Computed properties of PdNi2AgSn2 (Cmmm)

This crystal was derived from PdNi2AgIn2 (Cmmm; itself made from NiIn by substitution) by replacing In by Sn.

r2SCAN: meta-GGA DFT (our DFT code), gave the structure
HSE06: hybrid DFT (our DFT code), relaxed for itself
PBEsol: plane-wave DFT (our DFT code), relaxed for itself
MACE-MPA-0: machine-learned potential, relaxed for itself

Computing times, on virtual CPUs of a shared AMD EPYC server
Method | k-points | One run
r2SCAN (our DFT code) | 8×8×9 | 63 s on 1 CPU
PBEsol (our DFT code) | 8×8×9 | 46 s on 1 CPU
r2SCAN (our DFT code, second run) | 8×8×9 | 42 s on 1 CPU
rMS-RPBEl (VASP) | 8×8×9 | not given
HSE03 (our DFT code) | 7×7×7 | 44 s on 6 CPUs
HSE06 (our DFT code) | 7×7×7 | 45 s on 6 CPUs
MACE-MPA-0 | n/a | under 1 s on 1 CPU
One run is the wall time to compute the 6-atom cell from scratch, at fixed geometry with those k-points, plus any analysis of its bands, orbitals and charges, which differs between methods.

The properties listed below are for a state with no moment on Ni. HSE06 tends to make a metal's bands too wide and its moments too large, so a GGA is often nearer to measurement. The density of states is a broadened average over interpolated bands, and can be 20% or more from the value at the Fermi level itself.

The crystal is orthorhombic (Cmmm). Its primitive cell in JSON:
{"lattice_angstrom": [[2.7402, -4.6451, 0.0], [2.7402, 4.6451, 0.0], [0.0, 0.0, 4.2019]], "species": ["Ni", "Ni", "Pd", "Ag", "Sn", "Sn"], "fractional": [[0.0, 0.5, 0.0], [0.5, 0.0, 0.0], [0.0, 0.0, 0.0], [0.5, 0.5, 0.0], [0.8198, 0.1802, 0.5], [0.1802, 0.8198, 0.5]]}

At 0 K, r2SCAN finds no imaginary vibration at the zone centre.

Property | r2SCAN | HSE06 | PBEsol | MACE-MPA-0
Formation energy (eV/atom) | −0.105 | −0.192 | −0.153 | −0.139
Volume per atom (Å³) | 17.83 | 17.88 | 17.50 | 18.37
Bulk modulus (GPa) | n/a | 113 | 125 | 94
Density of states at E_F (states/eV per atom) | 0.49 | 0.39 | 0.50 | n/a
Shear modulus (GPa) | n/a | 37 | 45 | 38
Debye temperature from elasticity (K) | n/a | 264 | 289 | 266
Highest phonon at Γ (cm⁻¹) | 245 | 246 | 249 | 210

It has no band gap in r2SCAN. It has none in HSE03 or HSE06 either.